Relaxed structures: InGaSeTe

Biaxial strain was applied to InGaSeTe in the (0001) plane. Positive strain is tensile. Indices refer to the conventional cell of the ordered crystal (R3m). The atoms and the rest of the lattice relaxed, so that the only stress is the imposed one.

InGaSeTe (R3m), relaxed in PBE+D3(BJ) (VASP):
{"group": "R3m", "cell": {"a": 4.059, "c": 24.85}, "sites": [["Ga", "3a", 0, 0, 0.0035], ["In", "3a", 0, 0, 0.1089], ["Se", "3a", 0, 0, 0.827], ["Te", "3a", 0, 0, 0.6182]]}

InGaSeTe (R3m), -3% biaxial strain in the (0001) plane, relaxed in PBE+D3(BJ) (VASP):
{"group": "R3m", "cell": {"a": 3.938, "c": 25.355}, "sites": [["Ga", "3a", 0, 0, 0.0045], ["In", "3a", 0, 0, 0.1076], ["Se", "3a", 0, 0, 0.8274], ["Te", "3a", 0, 0, 0.6181]]}

InGaSeTe (R3m), -1.5% biaxial strain in the (0001) plane, relaxed in PBE+D3(BJ) (VASP):
{"group": "R3m", "cell": {"a": 3.999, "c": 25.114}, "sites": [["Ga", "3a", 0, 0, 0.004], ["In", "3a", 0, 0, 0.1082], ["Se", "3a", 0, 0, 0.8272], ["Te", "3a", 0, 0, 0.6182]]}

InGaSeTe (R3m), +1.5% biaxial strain in the (0001) plane, relaxed in PBE+D3(BJ) (VASP):
{"group": "R3m", "cell": {"a": 4.12, "c": 24.58}, "sites": [["Ga", "3a", 0, 0, 0.0029], ["In", "3a", 0, 0, 0.1097], ["Se", "3a", 0, 0, 0.8269], ["Te", "3a", 0, 0, 0.6182]]}

InGaSeTe (R3m), +3% biaxial strain in the (0001) plane, relaxed in PBE+D3(BJ) (VASP):
{"group": "R3m", "cell": {"a": 4.181, "c": 24.303}, "sites": [["Ga", "3a", 0, 0, 0.0023], ["In", "3a", 0, 0, 0.1105], ["Se", "3a", 0, 0, 0.8267], ["Te", "3a", 0, 0, 0.6182]]}

InGaSeTe (R3m), +3% biaxial strain in the (0001) plane, other dimensions held, relaxed in PBE+D3(BJ) (VASP):
{"group": "R3m", "cell": {"a": 4.181, "c": 24.85}, "sites": [["Ga", "3a", 0, 0, 0.0033], ["In", "3a", 0, 0, 0.1095], ["Se", "3a", 0, 0, 0.825], ["Te", "3a", 0, 0, 0.6199]]}
